Relaxed structures: Sc2S

Biaxial strain was applied to Sc2S in the (100) plane. Positive strain is tensile. The atoms and the rest of the lattice relaxed, so that the only stress is the imposed one.

Sc2S (P4/nmm), relaxed in r2SCAN-L (VASP):
{"group": "P4/nmm", "origin": 2, "cell": {"a": 3.661, "c": 9.102}, "sites": [["S", "2c", 0.25, 0.25, 0.6287], ["Sc", "2c", 0.25, 0.25, 0.3446], ["Sc", "2c", 0.25, 0.25, 0.9074]]}

Sc2S (P4/nmm), relaxed in HSE06 (our DFT code):
{"group": "P4/nmm", "origin": 2, "cell": {"a": 3.657, "c": 9.122}, "sites": [["S", "2c", 0.25, 0.25, 0.6292], ["Sc", "2c", 0.25, 0.25, 0.3492], ["Sc", "2c", 0.25, 0.25, 0.9064]]}

Sc2S (P4/nmm), relaxed in HISS (our DFT code):
{"group": "P4/nmm", "origin": 2, "cell": {"a": 3.691, "c": 8.89}, "sites": [["S", "2c", 0.25, 0.25, 0.6261], ["Sc", "2c", 0.25, 0.25, 0.332], ["Sc", "2c", 0.25, 0.25, 0.9111]]}

Sc2S (P4/nmm), relaxed in vdW-DF2 (SIESTA):
{"group": "P4/nmm", "origin": 2, "cell": {"a": 3.745, "c": 9.195}, "sites": [["S", "2c", 0.25, 0.25, 0.6312], ["Sc", "2c", 0.25, 0.25, 0.3408], ["Sc", "2c", 0.25, 0.25, 0.9136]]}

Sc2S (P4/nmm), -0.75% biaxial strain in the (100) plane, relaxed in r2SCAN (our DFT code):
{"group": "Pmmn", "origin": 2, "cell": {"a": 3.635, "b": 3.684, "c": 9.106}, "sites": [["S", "2b", 0.25, 0.75, 0.3698], ["Sc", "2b", 0.25, 0.75, 0.0922], ["Sc", "2b", 0.25, 0.75, 0.6516]]}

Sc2S (P4/nmm), -0.75% biaxial strain in the (100) plane, relaxed in PBEsol (our DFT code):
{"group": "Pmmn", "origin": 2, "cell": {"a": 3.57, "b": 3.62, "c": 9.209}, "sites": [["S", "2b", 0.25, 0.75, 0.3671], ["Sc", "2b", 0.25, 0.75, 0.0961], ["Sc", "2b", 0.25, 0.75, 0.6398]]}

Sc2S (P4/nmm), -0.75% biaxial strain in the (100) plane, relaxed in r2SCAN+D3(BJ) (our DFT code):
{"group": "Pmmn", "origin": 2, "cell": {"a": 3.617, "b": 3.666, "c": 9.01}, "sites": [["S", "2b", 0.25, 0.75, 0.3701], ["Sc", "2b", 0.25, 0.75, 0.091], ["Sc", "2b", 0.25, 0.75, 0.654]]}

Sc2S (P4/nmm), -0.75% biaxial strain in the (100) plane, relaxed in r2SCAN-L (VASP):
{"group": "Pmmn", "origin": 2, "cell": {"a": 3.634, "b": 3.684, "c": 9.032}, "sites": [["S", "2b", 0.25, 0.75, 0.3716], ["Sc", "2b", 0.25, 0.75, 0.0918], ["Sc", "2b", 0.25, 0.75, 0.6571]]}

Sc2S (P4/nmm), -0.75% biaxial strain in the (100) plane, relaxed in HSE06 (our DFT code):
{"group": "Pmmn", "origin": 2, "cell": {"a": 3.63, "b": 3.68, "c": 9.052}, "sites": [["S", "2b", 0.25, 0.75, 0.3712], ["Sc", "2b", 0.25, 0.75, 0.0927], ["Sc", "2b", 0.25, 0.75, 0.6533]]}

Sc2S (P4/nmm), +0.75% biaxial strain in the (100) plane, relaxed in r2SCAN (our DFT code):
{"group": "Pmmn", "origin": 2, "cell": {"a": 3.641, "b": 3.69, "c": 9.244}, "sites": [["S", "2b", 0.25, 0.75, 0.3693], ["Sc", "2b", 0.25, 0.75, 0.0941], ["Sc", "2b", 0.25, 0.75, 0.6476]]}

Sc2S (P4/nmm), +0.75% biaxial strain in the (100) plane, relaxed in PBEsol (our DFT code):
{"group": "Pmmn", "origin": 2, "cell": {"a": 3.575, "b": 3.624, "c": 9.348}, "sites": [["S", "2b", 0.25, 0.75, 0.3658], ["Sc", "2b", 0.25, 0.75, 0.0978], ["Sc", "2b", 0.25, 0.75, 0.6351]]}

Sc2S (P4/nmm), +0.75% biaxial strain in the (100) plane, relaxed in r2SCAN+D3(BJ) (our DFT code):
{"group": "Pmmn", "origin": 2, "cell": {"a": 3.623, "b": 3.671, "c": 9.146}, "sites": [["S", "2b", 0.25, 0.75, 0.3696], ["Sc", "2b", 0.25, 0.75, 0.0929], ["Sc", "2b", 0.25, 0.75, 0.6501]]}

Sc2S (P4/nmm), +0.75% biaxial strain in the (100) plane, relaxed in r2SCAN-L (VASP):
{"group": "Pmmn", "origin": 2, "cell": {"a": 3.639, "b": 3.689, "c": 9.168}, "sites": [["S", "2b", 0.25, 0.75, 0.3706], ["Sc", "2b", 0.25, 0.75, 0.0932], ["Sc", "2b", 0.25, 0.75, 0.6524]]}

Sc2S (P4/nmm), +0.75% biaxial strain in the (100) plane, relaxed in HSE06 (our DFT code):
{"group": "Pmmn", "origin": 2, "cell": {"a": 3.636, "b": 3.685, "c": 9.189}, "sites": [["S", "2b", 0.25, 0.75, 0.3704], ["Sc", "2b", 0.25, 0.75, 0.0945], ["Sc", "2b", 0.25, 0.75, 0.6485]]}

Sc2S (P4/nmm), +1.5% biaxial strain in the (100) plane, relaxed in r2SCAN (our DFT code):
{"group": "Pmmn", "origin": 2, "cell": {"a": 3.621, "b": 3.717, "c": 9.312}, "sites": [["S", "2b", 0.25, 0.75, 0.369], ["Sc", "2b", 0.25, 0.75, 0.095], ["Sc", "2b", 0.25, 0.75, 0.6455]]}

Sc2S (P4/nmm), +1.5% biaxial strain in the (100) plane, relaxed in PBEsol (our DFT code):
{"group": "Pmmn", "origin": 2, "cell": {"a": 3.554, "b": 3.651, "c": 9.418}, "sites": [["S", "2b", 0.25, 0.75, 0.3651], ["Sc", "2b", 0.25, 0.75, 0.0985], ["Sc", "2b", 0.25, 0.75, 0.6328]]}

Sc2S (P4/nmm), +1.5% biaxial strain in the (100) plane, relaxed in r2SCAN+D3(BJ) (our DFT code):
{"group": "Pmmn", "origin": 2, "cell": {"a": 3.603, "b": 3.699, "c": 9.214}, "sites": [["S", "2b", 0.25, 0.75, 0.3694], ["Sc", "2b", 0.25, 0.75, 0.0939], ["Sc", "2b", 0.25, 0.75, 0.6481]]}

Sc2S (P4/nmm), +1.5% biaxial strain in the (100) plane, relaxed in r2SCAN-L (VASP):
{"group": "Pmmn", "origin": 2, "cell": {"a": 3.618, "b": 3.716, "c": 9.236}, "sites": [["S", "2b", 0.25, 0.75, 0.3702], ["Sc", "2b", 0.25, 0.75, 0.094], ["Sc", "2b", 0.25, 0.75, 0.6501]]}

Sc2S (P4/nmm), +1.5% biaxial strain in the (100) plane, relaxed in HSE06 (our DFT code):
{"group": "Pmmn", "origin": 2, "cell": {"a": 3.616, "b": 3.712, "c": 9.258}, "sites": [["S", "2b", 0.25, 0.75, 0.37], ["Sc", "2b", 0.25, 0.75, 0.0952], ["Sc", "2b", 0.25, 0.75, 0.6462]]}

Sc2S (P4/nmm), +1.5% biaxial strain in the (100) plane, relaxed in HISS (our DFT code):
{"group": "Pmmn", "origin": 2, "cell": {"a": 3.649, "b": 3.746, "c": 9.022}, "sites": [["S", "2b", 0.25, 0.75, 0.3736], ["Sc", "2b", 0.25, 0.75, 0.0907], ["Sc", "2b", 0.25, 0.75, 0.6645]]}

Sc2S (P4/nmm), +1.5% biaxial strain in the (100) plane, relaxed in vdW-DF2 (SIESTA):
{"group": "Pmmn", "origin": 2, "cell": {"a": 3.699, "b": 3.802, "c": 9.33}, "sites": [["S", "2b", 0.25, 0.75, 0.368], ["Sc", "2b", 0.25, 0.75, 0.0885], ["Sc", "2b", 0.25, 0.75, 0.6535]]}

Sc2S (P4/nmm), +1.5% biaxial strain in the (100) plane, other dimensions held, relaxed in r2SCAN (our DFT code):
{"group": "Pmmn", "origin": 2, "cell": {"a": 3.662, "b": 3.717, "c": 9.312}, "sites": [["S", "2b", 0.25, 0.75, 0.3691], ["Sc", "2b", 0.25, 0.75, 0.0949], ["Sc", "2b", 0.25, 0.75, 0.6459]]}

Sc2S (P4/nmm), +1.5% biaxial strain in the (100) plane, other dimensions held, relaxed in PBEsol (our DFT code):
{"group": "Pmmn", "origin": 2, "cell": {"a": 3.597, "b": 3.651, "c": 9.418}, "sites": [["S", "2b", 0.25, 0.75, 0.3653], ["Sc", "2b", 0.25, 0.75, 0.0984], ["Sc", "2b", 0.25, 0.75, 0.6333]]}

Sc2S (P4/nmm), +1.5% biaxial strain in the (100) plane, other dimensions held, relaxed in r2SCAN+D3(BJ) (our DFT code):
{"group": "Pmmn", "origin": 2, "cell": {"a": 3.644, "b": 3.699, "c": 9.214}, "sites": [["S", "2b", 0.25, 0.75, 0.3695], ["Sc", "2b", 0.25, 0.75, 0.0937], ["Sc", "2b", 0.25, 0.75, 0.6485]]}

Sc2S (P4/nmm), +1.5% biaxial strain in the (100) plane, other dimensions held, relaxed in r2SCAN-L (VASP):
{"group": "Pmmn", "origin": 2, "cell": {"a": 3.661, "b": 3.716, "c": 9.236}, "sites": [["S", "2b", 0.25, 0.75, 0.3702], ["Sc", "2b", 0.25, 0.75, 0.0938], ["Sc", "2b", 0.25, 0.75, 0.6503]]}

Sc2S (P4/nmm), +1.5% biaxial strain in the (100) plane, other dimensions held, relaxed in HSE06 (our DFT code):
{"group": "Pmmn", "origin": 2, "cell": {"a": 3.658, "b": 3.712, "c": 9.258}, "sites": [["S", "2b", 0.25, 0.75, 0.3701], ["Sc", "2b", 0.25, 0.75, 0.0951], ["Sc", "2b", 0.25, 0.75, 0.6467]]}
